Relaxed structures: Ga7AlTe4Se4

One point defect at a time was put into Ga7AlTe4Se4: Ga vacancy (site 3 of 7); Ga vacancy (site 6 of 7); Se-on-Ga antisite (site 6 of 7). The perfect cell has 48 atoms. Its lattice was held, and the atoms relaxed.

A neutral Ga vacancy (site 3 of 7) in Ga7AlTe4Se4 (P3m1), 48-atom cell, relaxed in r2SCAN+D3(BJ):
47
Lattice="5.8813 -3.3956 0 5.8813 3.3956 0 0 0 33.0911" pbc="T T T"
Ga 1.911 -0.824 1.329
Ga 5.951 -0.825 1.329
Te 3.931 0.97 1.569
Te 5.799 -3.066 2.605
Te 7.944 0.329 2.605
Se 1.964 -0.999 5.848
Se 5.874 -0.998 5.847
Se 9.801 -1.012 5.853
Ga 3.919 -2.137 6.929
Ga 7.838 -2.136 6.928
Ga 5.882 1.259 6.929
Ga 3.919 -2.143 9.361
Ga 7.835 -2.14 9.36
Ga 5.884 1.255 9.361
Te 1.96 -1.009 10.685
Te 5.877 -1.009 10.685
Te 9.8 -1.012 10.681
Se 3.916 -2.258 14.199
Se 7.837 -2.257 14.2
Se 5.877 1.138 14.2
Ga 1.956 -1.126 15.28
Ga 5.877 -1.126 15.28
Ga 9.798 -1.126 15.28
Ga 5.877 -1.136 17.721
Ga 3.916 2.26 17.721
Ga 7.837 2.26 17.721
Se 1.956 1.127 18.802
Se 5.877 1.127 18.802
Se 9.798 1.127 18.802
Te 5.882 -1.304 22.341
Te 3.924 2.087 22.345
Te 7.846 2.091 22.341
Al 3.924 -0.177 23.681
Al 7.844 -0.174 23.672
Al 5.885 3.221 23.672
Ga 7.846 -0.184 26.144
Ga 5.885 3.211 26.144
Ga 3.925 -0.185 26.156
Te 5.891 -1.319 27.48
Te 3.925 2.083 27.477
Te 7.84 2.076 27.48
Se 3.931 -0.287 30.808
Se 7.946 -0.277 31.041
Se 5.798 3.118 31.041
Ga 5.878 -1.337 32.033
Ga 7.866 2.058 32.034
Ga 3.932 1.832 32.072

A neutral Se-on-Ga antisite (site 6 of 7) in Ga7AlTe4Se4 (P3m1), 48-atom cell, spin-polarized, relaxed in r2SCAN+D3(BJ):
48
Lattice="5.8813 -3.3956 0 5.8813 3.3956 0 0 0 33.0911" pbc="T T T"
Ga 1.997 -1.091 1.185
Ga 5.845 -1.091 1.185
Ga 9.802 -1.003 1.282
Te 5.922 -3.337 2.54
Te 3.921 0.081 2.527
Te 7.802 0.059 2.54
Se 1.962 -1.107 5.953
Se 5.88 -1.107 5.953
Se 9.802 -1.105 5.955
Ga 3.921 -2.239 7.038
Ga 7.842 -2.239 7.035
Ga 5.882 1.157 7.035
Ga 3.921 -2.24 9.465
Ga 7.841 -2.242 9.463
Ga 5.883 1.154 9.463
Te 1.96 -1.109 10.784
Te 5.882 -1.109 10.784
Te 9.802 -1.11 10.782
Se 3.921 -2.257 14.239
Se 7.842 -2.256 14.239
Se 5.881 1.139 14.239
Ga 1.961 -1.125 15.319
Ga 5.881 -1.125 15.319
Ga 9.802 -1.125 15.32
Ga 1.961 -1.126 17.757
Ga 5.881 -1.126 17.757
Ga 9.802 -1.126 17.758
Se 3.921 -2.258 18.835
Se 7.842 -2.258 18.834
Se 5.882 1.138 18.834
Te 1.963 -1.134 22.304
Te 5.879 -1.134 22.304
Te 3.921 2.252 22.266
Al 3.921 0.007 23.634
Al 7.857 -0.012 23.617
Al 5.866 3.384 23.617
Ga 3.921 0.009 26.108
Ga 7.864 -0.022 26.085
Ga 5.859 3.374 26.085
Te 5.894 -1.145 27.4
Te 7.83 2.25 27.4
Te 3.921 2.259 27.459
Se 3.921 -0.535 30.494
Se 0.234 -0.019 30.841
Se 7.608 -0.019 30.841
Ga 2.101 -1.205 31.871
Ga 5.742 -1.205 31.871
Se 9.802 -0.873 31.927

A neutral Se-on-Ga antisite (site 6 of 7) in Ga7AlTe4Se4 (P3m1), 48-atom cell, spin-polarized, relaxed in rVV10:
48
Lattice="6.0276 -3.48 0 6.0276 3.48 0 0 0 32.8329" pbc="T T T"
Ga 2.031 -1.166 1.222
Ga 6.007 -1.166 1.222
Ga 10.046 -1.095 1.252
Te 0.021 0.005 2.584
Te 4.019 0.034 2.561
Te 8.016 0.005 2.584
Se 2.012 -1.147 5.817
Se 6.025 -1.147 5.817
Se 10.046 -1.145 5.819
Ga 4.019 -2.307 6.926
Ga 8.037 -2.306 6.923
Ga 6.028 1.174 6.923
Ga 4.019 -2.307 9.406
Ga 8.036 -2.308 9.404
Ga 6.029 1.172 9.404
Te 2.009 -1.147 10.747
Te 6.028 -1.147 10.747
Te 10.046 -1.149 10.745
Se 4.019 -2.312 14.071
Se 8.037 -2.312 14.071
Se 6.028 1.168 14.071
Ga 2.009 -1.152 15.173
Ga 6.028 -1.152 15.173
Ga 10.046 -1.152 15.174
Ga 2.009 -1.152 17.665
Ga 6.028 -1.152 17.665
Ga 10.046 -1.152 17.665
Se 4.019 -2.312 18.767
Se 8.037 -2.312 18.766
Se 6.028 1.168 18.766
Te 2.01 -1.156 22.097
Te 6.027 -1.156 22.097
Te 4.019 2.32 22.072
Al 4.019 0.012 23.425
Al 8.047 -0.002 23.419
Al 12.046 -0.002 23.419
Ga 4.019 0.014 25.934
Ga 8.055 -0.015 25.926
Ga 6.01 3.465 25.926
Te 6.031 -1.165 27.26
Te 4.019 2.318 27.312
Te 8.034 2.315 27.26
Se 4.019 -0.405 30.305
Se 0.284 0.037 30.485
Se 7.753 0.037 30.485
Ga 5.928 -1.225 31.596
Se 10.046 -0.813 31.594
Ga 8.136 2.255 31.596
